Orthorhombic WNbMo2 from first principles

WNbMo2 was derived from TiNbMo2 (Imm2; itself made from TiMo3 by substitution) by replacing Ti by W.

Method
Structure relaxed by PBEsol in the program VASP. Relaxed separately: the machine-learned potential PET-OMat-S.

Computing times, on virtual CPUs of a shared server
Method | k-points | One run
PBEsol (VASP) | 13×13×13 | 3.1 min on 2 CPUs
PET-OMat-S | n/a | under 1 s on 1 CPU
One run is the wall time to compute the 4-atom cell from scratch, at fixed geometry with those k-points, plus any analysis of its bands, orbitals and charges, which differs between methods.

The plasma energy is the unscreened one, from the bands' slopes on the Fermi surface, which was sampled on a fine grid of its own, and not on the k-mesh. It is not the plasmon's energy, which is shifted by transitions between bands. Among metals that have been measured, Drude fits to optical data mostly come within 10% of such values for simple and noble metals. They are up to about 40% lower for transition metals and their compounds, and lower still for strongly correlated ones. The mean over directions is a root mean square. Spin-orbit coupling can matter with W: in tests on metals with 5d elements, it lowered the plasma energy by 5% typically and 17% at most. The product ρλ of resistivity and mean free path follows from the Fermi surface alone, which was sampled on a fine grid of its own, and not on the k-mesh. It assumes one mean free path λ for all electrons, and gives neither ρ nor λ by itself. The smaller it is, the less resistivity a thin film's or wire's surfaces add. As a guide to real films it is rough: among metals that have been measured, fits to resistivity against thickness match it for some, and are larger for most, at times tenfold. The mean over directions is a harmonic one. Spin-orbit coupling can matter with W: in tests on W and Pt, it raised ρλ by 10 to 25%.

Structure
The crystal is orthorhombic (Imm2). Its primitive cell in extended XYZ format, in Å:
4
Lattice="-3.1637 0 0 0 4.4735 0 1.5818 -2.2368 -4.4937" pbc="T T T"
W -1.582 0 -4.466
Nb -1.582 2.237 -2.255
Mo 0 0 -2.243
Mo -1.582 0 -0.023

Stability
At 0 K, PET-OMat-S finds no imaginary vibration in a supercell of 64 atoms.

Properties
Property | Method and value
Formation energy (eV/atom) | PBEsol gives −0.088, PET-OMat-S gives −0.072
Volume per atom (Å³) | PBEsol gives 15.90, PET-OMat-S gives 16.44
Drude plasma energy (mean over directions), in eV | PBEsol gives 7.49
Resistivity times mean free path, ρλ (mean over directions), in 10⁻¹⁶ Ω m² | PBEsol gives 7.91

It has no band gap in PBEsol.